Relaxed structures: NiMoO4

In NiMoO4, one Ni atom in 4 was replaced by P or Cd. All runs used one cell of 24 atoms, in which the atoms and the lattice relaxed.

P substituting for Ni in NiMoO4 (P2/c), 1 in 4, spin-polarized, not the ground state, relaxed in r2SCAN (doubtful):
24
Lattice="-4.5668 0 -4.9141 4.591 0 -4.8181 -4.5789 -5.8942 -0.048" pbc="T T T"
Mo -2.268 -3.651 -8.54
Ni -0.014 -0.794 -8.434
O -3.357 -2.3 -7.66
O -3.784 -5.149 -7.275
O -1.255 -3.814 -7.041
O -1.186 -0.958 -6.938
P -4.564 -4.466 -6.131
Mo -2.334 -1.861 -6.034
O -3.48 -3.604 -5.381
O -3.448 -0.704 -5.26
O 1.216 -0.958 -5.228
O 1.285 -3.814 -5.125
O -5.343 -5.149 -4.987
O -1.323 -2.379 -4.602
O -5.771 -2.3 -4.601
O -1.049 -5.196 -4.429
Mo -2.28 -4.061 -3.674
Ni 0.044 -0.794 -3.731
O -3.512 -5.196 -2.918
O -3.238 -2.379 -2.745
O -1.113 -0.704 -2.087
O -1.081 -3.604 -1.966
Ni -4.576 -5.034 -1.265
Mo -2.226 -1.861 -1.314

P substituting for Ni in NiMoO4 (P2/c), 1 in 4, spin-polarized, not the ground state, relaxed in PBEsol:
24
Lattice="-4.5268 0 -4.8947 4.4891 0 -4.7418 -4.508 -5.7886 -0.0765" pbc="T T T"
Mo -2.287 -3.643 -8.47
Ni 0.011 -0.87 -8.414
O -3.386 -2.263 -7.628
O -3.7 -5.038 -7.261
O -1.269 -3.668 -6.919
O -1.128 -0.895 -6.931
P -4.532 -4.418 -6.099
Mo -2.266 -1.874 -6.07
O -3.445 -3.562 -5.31
O -3.411 -0.706 -5.29
O 1.222 -3.668 -5.126
O 1.081 -0.895 -5.115
O -5.363 -5.038 -4.938
O -5.677 -2.263 -4.571
O -1.307 -2.317 -4.516
O -1.078 -5.069 -4.371
Mo -2.268 -3.928 -3.652
Ni -0.058 -0.87 -3.632
O -3.458 -5.069 -2.933
O -3.229 -2.317 -2.788
O -1.091 -3.562 -1.994
O -1.125 -0.706 -2.014
Ni -4.513 -4.949 -1.281
Mo -2.27 -1.874 -1.234

P substituting for Ni in NiMoO4 (P2/c), 1 in 4, spin-polarized, not the ground state, relaxed in r2SCAN+rVV10 (doubtful):
24
Lattice="-4.5417 0 -4.9044 4.5656 0 -4.8084 -4.5537 -5.8369 -0.048" pbc="T T T"
Mo -2.256 -3.64 -8.523
Ni 0.003 -0.806 -8.426
O -3.345 -2.284 -7.648
O -3.747 -5.102 -7.267
O -1.245 -3.752 -7.01
O -1.169 -0.93 -6.934
P -4.539 -4.431 -6.118
Mo -2.305 -1.847 -6.031
O -3.459 -3.572 -5.366
O -3.421 -0.692 -5.255
O 1.199 -0.93 -5.207
O 1.275 -3.752 -5.131
O -5.33 -5.102 -4.97
O -5.733 -2.284 -4.589
O -1.297 -2.346 -4.583
O -1.036 -5.152 -4.421
Mo -2.268 -4.02 -3.666
Ni 0.027 -0.806 -3.715
O -3.5 -5.152 -2.911
O -3.239 -2.346 -2.75
O -1.115 -0.692 -2.077
O -1.077 -3.572 -1.967
Ni -4.551 -4.982 -1.262
Mo -2.231 -1.847 -1.302

Cd substituting for Ni in NiMoO4 (P2/c), 1 in 4, spin-polarized, not the ground state, relaxed in r2SCAN:
24
Lattice="-4.6314 0 -4.9381 4.7124 0 -4.8927 -4.6719 -5.7352 -0.0227" pbc="T T T"
Ni 0.075 -0.947 -8.67
Mo -2.265 -3.93 -8.613
O -3.457 -5.109 -8.002
O -3.32 -2.296 -7.679
O -1.29 -3.526 -7.031
O -1.088 -0.787 -7.026
Cd -4.621 -4.712 -6.167
Mo -2.258 -1.798 -6.156
O -3.486 -0.692 -5.449
O 1.391 -3.526 -5.257
O 1.189 -0.787 -5.263
O -3.27 -3.38 -5.182
O -5.923 -2.296 -4.655
O -1.255 -2.196 -4.613
O -1.106 -4.998 -4.467
O -5.786 -5.109 -4.331
Mo -2.306 -3.914 -3.698
Ni 0.026 -0.947 -3.618
O -3.506 -4.998 -2.929
O -3.356 -2.196 -2.782
O -1.341 -3.38 -2.214
O -1.125 -0.692 -1.946
Ni -4.662 -4.807 -1.252
Mo -2.353 -1.798 -1.24

Cd substituting for Ni in NiMoO4 (P2/c), 1 in 4, spin-polarized, not the ground state, relaxed in PBEsol:
24
Lattice="-4.5864 0 -4.9383 4.6504 0 -4.8778 -4.6184 -5.6898 -0.0303" pbc="T T T"
Ni 0.064 -0.917 -8.663
Mo -2.253 -3.874 -8.604
O -3.445 -5.076 -8.007
O -3.307 -2.273 -7.688
O -1.281 -3.507 -7.001
O -1.07 -0.793 -7.042
Cd -4.578 -4.698 -6.165
Mo -2.24 -1.8 -6.15
O -3.471 -0.677 -5.44
O 1.361 -3.507 -5.269
O -3.251 -3.349 -5.192
O 1.15 -0.793 -5.228
O -5.85 -2.273 -4.642
O -1.242 -2.167 -4.585
O -1.087 -4.962 -4.476
O -5.712 -5.076 -4.323
Mo -2.285 -3.866 -3.696
Ni 0.016 -0.917 -3.607
O -3.483 -4.962 -2.916
O -3.328 -2.167 -2.807
O -1.32 -3.349 -2.201
O -1.099 -0.677 -1.952
Ni -4.61 -4.798 -1.257
Mo -2.331 -1.8 -1.242

Cd substituting for Ni in NiMoO4 (P2/c), 1 in 4, spin-polarized, not the ground state, relaxed in r2SCAN+rVV10:
24
Lattice="-4.6089 0 -4.9245 4.6935 0 -4.8831 -4.6512 -5.7111 -0.0207" pbc="T T T"
Ni 0.076 -0.941 -8.653
Mo -2.252 -3.912 -8.592
O -3.439 -5.094 -7.981
O -3.308 -2.29 -7.661
O -1.275 -3.508 -7.011
O -1.078 -0.779 -7.014
Cd -4.598 -4.694 -6.15
Mo -2.243 -1.79 -6.139
O -3.47 -0.683 -5.433
O 1.381 -3.508 -5.249
O -3.259 -3.361 -5.168
O 1.184 -0.779 -5.245
O -5.889 -2.29 -4.64
O -1.24 -2.19 -4.599
O -1.097 -4.985 -4.46
O -5.758 -5.094 -4.32
Mo -2.294 -3.898 -3.688
Ni 0.029 -0.941 -3.606
O -3.491 -4.985 -2.917
O -3.348 -2.19 -2.778
O -1.329 -3.361 -2.208
O -1.118 -0.683 -1.943
Ni -4.641 -4.788 -1.247
Mo -2.345 -1.79 -1.238

Cd substituting for Ni in NiMoO4 (P2/c), 1 in 4, spin-polarized, not the ground state, relaxed in HSE06:
24
Lattice="-4.6605 0 -4.9258 4.7391 0 -4.8779 -4.6998 -5.7578 -0.024" pbc="T T T"
Mo -2.281 -3.95 -8.59
Ni 0.075 -0.975 -8.64
O -3.467 -5.105 -7.983
O -3.325 -2.309 -7.651
O -1.316 -3.531 -7.028
O -1.11 -0.803 -6.982
Cd -4.651 -4.715 -6.151
Mo -2.279 -1.81 -6.143
O -3.492 -0.714 -5.449
O 1.209 -0.803 -5.273
O 1.414 -3.531 -5.227
O -3.28 -3.397 -5.164
O -5.977 -2.309 -4.652
O -1.284 -2.212 -4.616
O -1.129 -4.996 -4.438
O -5.834 -5.105 -4.319
Mo -2.32 -3.923 -3.688
Ni 0.023 -0.975 -3.614
O -3.512 -4.996 -2.938
O -3.357 -2.212 -2.761
O -1.361 -3.397 -2.213
O -1.149 -0.714 -1.927
Ni -4.69 -4.8 -1.249
Mo -2.362 -1.81 -1.234
